Relaxed structures: CsH

In CsH, one Cs atom in 27 was replaced by K or Rb. All runs used one cell of 54 atoms, in which the atoms and the lattice relaxed.

K substituting for Cs in CsH (Fm-3m), 1 in 27, relaxed in PBEsol (VASP):
{"group": "Fm-3m", "cell": {"a": 18.71}, "sites": [["Cs", "24e", 0, 0, 0.332], ["Cs", "32f", 0.1668, 0.1668, 0.3332], ["Cs", "48h", 0, 0.1659, 0.1659], ["H", "4b", 0, 0, 0.5], ["H", "24e", 0, 0, 0.1584], ["H", "32f", 0.1668, 0.1668, 0.1668], ["H", "48i", 0, 0.1663, 0.3337], ["K", "4a", 0, 0, 0]]}

Rb substituting for Cs in CsH (Fm-3m), 1 in 27, relaxed in PBEsol (VASP):
{"group": "Fm-3m", "cell": {"a": 18.74}, "sites": [["Cs", "24e", 0, 0, 0.3325], ["Cs", "32f", 0.1668, 0.1668, 0.3332], ["Cs", "48h", 0, 0.1663, 0.1663], ["H", "4b", 0, 0, 0.5], ["H", "24e", 0, 0, 0.1621], ["H", "32f", 0.1668, 0.1668, 0.1668], ["H", "48i", 0, 0.1664, 0.3336], ["Rb", "4a", 0, 0, 0]]}

Rb substituting for Cs in CsH (Fm-3m), 1 in 27, relaxed in r2SCAN (VASP):
{"group": "Fm-3m", "cell": {"a": 19.111}, "sites": [["Cs", "24e", 0, 0, 0.3325], ["Cs", "32f", 0.1668, 0.1668, 0.3332], ["Cs", "48h", 0, 0.1662, 0.1662], ["H", "4b", 0, 0, 0.5], ["H", "24e", 0, 0, 0.1616], ["H", "32f", 0.1668, 0.1668, 0.1668], ["H", "48i", 0, 0.1664, 0.3336], ["Rb", "4a", 0, 0, 0]]}
